ScHfGa (P4/nmm)

ScHfGa was derived from ScHfSn (P4/nmm) by replacing Sn by Ga.

Method
Structure relaxed by r2SCAN in the program VASP. Also run on that structure: v2-sregTM (VASP). Relaxed separately: PBEsol (Quantum ESPRESSO) and the machine-learned potential PET-MAD-S 1.6.

Computing times, on virtual CPUs of a shared AMD EPYC server
Method | k-points | One run
r2SCAN (VASP) | 8×8×5 | not given
r2SCAN (GPAW) | 8×8×5 | 18 min on 2 CPUs
PBEsol (Quantum ESPRESSO) | 8×8×5 | not given
v2-sregTM (VASP) | 8×8×5 | not given
PET-MAD-S 1.6 | n/a | under 1 s on 1 CPU
One run is the wall time to compute the 6-atom cell from scratch, at fixed geometry with those k-points, plus any analysis of its bands, orbitals and charges, which differs between methods.

v2-sregTM is a simplified and regularised form of Tao and Mo's meta-GGA. The density of states is a broadened average over interpolated bands, and can be 20% or more from the value at the Fermi level itself.

Properties
Formation energy (eV/atom): r2SCAN gives −0.435, PBEsol gives −0.395, PET-MAD-S 1.6 gives −0.443
Volume per atom (Å³): r2SCAN gives 20.94, PBEsol gives 20.38, PET-MAD-S 1.6 gives 21.17
Bulk modulus (GPa): PET-MAD-S 1.6 gives 76
Density of states at E_F (states/eV per atom): r2SCAN gives 0.74, PBEsol gives 0.79, v2-sregTM gives 0.80

It has no band gap in r2SCAN, and the states at the Fermi level are mainly Hf d and Sc d.

Stability
At 0 K, PET-MAD-S 1.6 finds no imaginary vibration in a supercell of 24 atoms.

Structure
Tetragonal, P4/nmm (No. 129, origin choice 1), with a = 4.097 Å, c = 7.486 Å
Sc 2c (1/2, 0, 0.346)
Ga 2c (0, 1/2, 0.270)
Hf 2a (0, 0, 0)